Relaxed structures: Pt3SSe2Te3

Sheets with different numbers of (0001) layers were taken from layered Pt3SSe2Te3, stacked as in the bulk. Indices refer to the conventional cell of the ordered crystal (P3m1). Each sheet stands free in vacuum, and its atoms and in-plane lattice relaxed.

A sheet of Pt3SSe2Te3 (P3m1), 1 layer, relaxed in PBE+D3(BJ) (VASP):
9
Lattice="3.8836 0 0 -1.9418 3.3633 0 0 0 25.6039" pbc="T T F"
S 0 2.242 6.471
Pt 0 0 7.613
Te 1.942 1.121 8.968
Se 0 2.242 11.259
Pt 0 0 12.538
Te 1.942 1.121 13.943
Te 0 2.242 16.472
Pt 0 0 17.849
Se 1.942 1.121 19.149

A sheet of Pt3SSe2Te3 (P3m1), 2 layers, relaxed in PBE+D3(BJ) (VASP):
18
Lattice="3.8894 0 0 -1.9447 3.3684 0 0 0 40.2735" pbc="T T F"
S 0 2.246 6.471
Pt 0 0 7.61
Te 1.945 1.123 8.962
Se 0 2.246 11.267
Pt 0 0 12.54
Te 1.945 1.123 13.941
Te 0 2.246 16.449
Pt 0 0 17.827
Se 1.945 1.123 19.106
S 0 2.246 21.159
Pt 0 0 22.287
Te 1.945 1.123 23.662
Se 0 2.246 25.935
Pt 0 0 27.217
Te 1.945 1.123 28.618
Te 0 2.246 31.152
Pt 0 0 32.527
Se 1.945 1.123 33.821
